Computed properties of Ta2Nb2V3N7 (C2/m)

The starting structure is that of NbN (Fm-3m), with 3/7 of the Nb replaced by V and 2/7 of the Nb replaced by Ta in one ordered arrangement.

The geometry is from r2SCAN (VASP, 520 eV cutoff) under symmetry constraints. Values from PBEsol (VASP) and the machine-learned potential PET-OMAD-S follow a separate relaxation.

Computing times, on virtual CPUs of a shared server
Method | k-points | One run
r2SCAN (VASP) | 10×10×5 | not given
r2SCAN (GPAW) | 10×10×5 | 52 min on 8 CPUs
PBEsol (VASP) | 10×10×5 | not given
PET-OMAD-S | n/a | under 1 s on 1 CPU
One run is the wall time to compute the 14-atom cell from scratch, at fixed geometry with those k-points, plus any analysis of its bands, orbitals and charges, which differs between methods.

A machine-learned potential finds that this structure, once disturbed, distorts and gains at least 20 meV per atom. The density of states is a broadened average over interpolated bands, and can be 20% or more from the value at the Fermi level itself.

The crystal is monoclinic (C2/m). Its primitive cell in POSCAR format:
Ta2Nb2V3N7
1.0
-3.0391 0 0
1.5195 6.6093 0.0207
0 -2.8446 -6.9817
N V Nb Ta
7 3 2 2
Direct
0.7863 0.5725 0.8301
0.2137 0.4275 0.1699
0.644 0.2881 0.4321
0.0732 0.1465 0.7079
0.5 0 0
0.9268 0.8535 0.2921
0.356 0.7119 0.5679
0.5 0 0.5
0.8057 0.6114 0.387
0.1943 0.3886 0.613
0.657 0.314 0.9383
0.343 0.686 0.0617
0.0729 0.1458 0.228
0.9271 0.8542 0.772

At 0 K, PET-OMAD-S finds it unstable, with imaginary vibration at the zone centre (down to 162i cm⁻¹).

Property | Method and value
Formation energy (eV/atom) | r2SCAN gives −1.145, PBEsol gives −1.171, PET-OMAD-S gives −1.167
Volume per atom (Å³) | r2SCAN gives 10.00, PBEsol gives 9.75, PET-OMAD-S gives 9.73
Bulk modulus (GPa) | PET-OMAD-S gives 266
Density of states within 0.4 eV of E_F (states/eV per atom) | r2SCAN gives 0.52, PBEsol gives 0.57

It has no band gap in r2SCAN, and the states at the Fermi level are mainly V d.